Computed properties of Au3Sc3S3Te2Se (Cm)

This crystal was derived from CuInSTe (R3m) by replacing Cu by Au, then replacing 33.3% of the Te by Se in an ordered pattern, then replacing In by Sc.

We optimised the atoms and lattice with plane-wave PBEsol in our DFT code, keeping the symmetry. For comparison we relaxed it with the hybrid HSE06 (our DFT code) and the machine-learned potential PET-OMAD-S.

Computing times, on virtual CPUs of a shared AMD EPYC server
Method | k-points | One run
PBEsol (our DFT code) | 5×5×5 | 1.9 min on 1 CPU
r2SCAN (VASP) | 5×5×5 | not given
HSE06 (our DFT code) | 5×5×5 | 1.8 min on 8 CPUs
HSE06 (VASP) | 3×3×3 | not given
PET-OMAD-S | n/a | under 1 s on 1 CPU
One run is the wall time to compute the 12-atom cell from scratch, at fixed geometry with those k-points, plus any analysis of its bands, orbitals and charges, which differs between methods.

An atom moved by 0.9 Å as the cell relaxed, so its bonds may not be those that it was built with. The cell's proportions changed by 45% as it relaxed. Spin-orbit coupling is left out of the properties listed below, though the crystal holds Te. The formation energy's elemental references include the S8 molecule.

The crystal is monoclinic (Cm). Its primitive cell in POSCAR format:
Au3Sc3S3Te2Se
1.0
1.2431 0.7177 5.5453
-5.7956 -3.3461 0.8729
6.4667 -4.5084 -0.4364
S Au Sc Se Te
3 3 3 1 2
Direct
0.5769 0.4843 0.3347
0.5769 0.8163 0.9986
0.5863 0.1503 0.6667
0.9292 0.0553 0.9988
0.9275 0.4031 0.6667
0.9292 0.7232 0.3345
0.6403 0.785 0.6667
0.6414 0.1207 0.3332
0.6414 0.4542 0.0001
0.1114 0.7605 0.6667
0.1343 0.0965 0.3362
0.1343 0.427 0.9972

At 0 K, PET-OMAD-S finds no imaginary vibration in a supercell of 48 atoms.

Property | PBEsol | HSE06 | PET-OMAD-S
Band gap (eV) | 0.19 | 0.90 | n/a
Formation energy (eV/atom) | −0.944 | −1.054 | −0.943
Volume per atom (Å³) | 22.82 | 23.78 | 22.72
Bulk modulus (GPa) | n/a | n/a | 50
Harmonic-mean electron mass (m_e) | n/a | 0.505 | n/a